Relaxed structures: SnSi3

One point defect at a time was put into SnSi3: Si vacancy (next to 4 Si); Si vacancy (next to 2 Si and 2 Sn); Li interstitial. The perfect cell has 32 atoms. Its lattice was held, and the atoms relaxed.

A neutral Si vacancy (next to 4 Si) in SnSi3 (P-4m2), 32-atom cell, relaxed in PBE:
{"group": "I-42m", "cell": {"a": 11.487, "c": 11.583}, "sites": [["Si", "2a", 0, 0, 0], ["Si", "4c", 0, 0.5, 0], ["Si", "8i", 0.1136, 0.1136, 0.421], ["Si", "8i", 0.1234, 0.1234, 0.8826], ["Si", "8i", 0.2483, 0.2483, 0.9992], ["Si", "16j", 0.1241, 0.3715, 0.1145], ["Sn", "16j", 0.0049, 0.2426, 0.2613]]}

A neutral Si vacancy (next to 2 Si and 2 Sn) in SnSi3 (P-4m2), 32-atom cell, spin-polarized, relaxed in PBE:
{"group": "Fmm2", "cell": {"a": 16.245, "b": 16.245, "c": 11.583}, "sites": [["Si", "4a", 0, 0, 0.2398], ["Si", "8b", 0.25, 0.25, 0.2357], ["Si", "8c", 0, 0.2384, 0.7391], ["Si", "8d", 0.1239, 0, 0.1269], ["Si", "8d", 0.1296, 0, 0.6271], ["Si", "8d", 0.2485, 0, 0.2379], ["Si", "16e", 0.1217, 0.1234, 0.0124], ["Si", "16e", 0.1238, 0.2492, 0.6241], ["Si", "16e", 0.1256, 0.1238, 0.5146], ["Sn", "8c", 0, 0.098, 0.8652], ["Sn", "8c", 0, 0.1301, 0.3762], ["Sn", "16e", 0.2482, 0.1251, 0.8756]]}

A neutral Li interstitial in SnSi3 (P-4m2), 32-atom cell, relaxed in PBE:
{"group": "I-42m", "cell": {"a": 11.487, "c": 11.583}, "sites": [["Li", "2b", 0, 0, 0.5], ["Si", "4d", 0, 0.5, 0.25], ["Si", "4e", 0, 0, 0.25], ["Si", "8i", 0.1246, 0.1246, 0.1383], ["Si", "8i", 0.1272, 0.1272, 0.6394], ["Si", "8i", 0.2483, 0.2483, 0.251], ["Si", "16j", 0.1238, 0.3741, 0.8613], ["Sn", "8f", 0, 0.2492, 0], ["Sn", "8g", 0, 0.2542, 0.5]]}
